Relaxed structures: Sc3In2N5

In Sc3In2N5, every In atom was replaced by Al, Ga or Y. Each began in the structure of Sc3In2N5, and the atoms and the lattice relaxed within its symmetry.

Sc3Y2N5 (C2/m), held on the lattice of Sc3In2N5, relaxed in PBEsol (VASP):
{"group": "C2/m", "cell": {"a": 10.582, "b": 3.232, "c": 7.884, "beta": 119.35}, "sites": [["N", "2d", 0, 0.5, 0.5], ["N", "4i", 0.0904, 0, 0.8969], ["N", "4i", 0.1951, 0.5, 0.3059], ["Sc", "2b", 0, 0.5, 0], ["Sc", "4i", 0.1008, 0, 0.3996], ["Y", "4i", 0.2, 0.5, 0.7969]]}
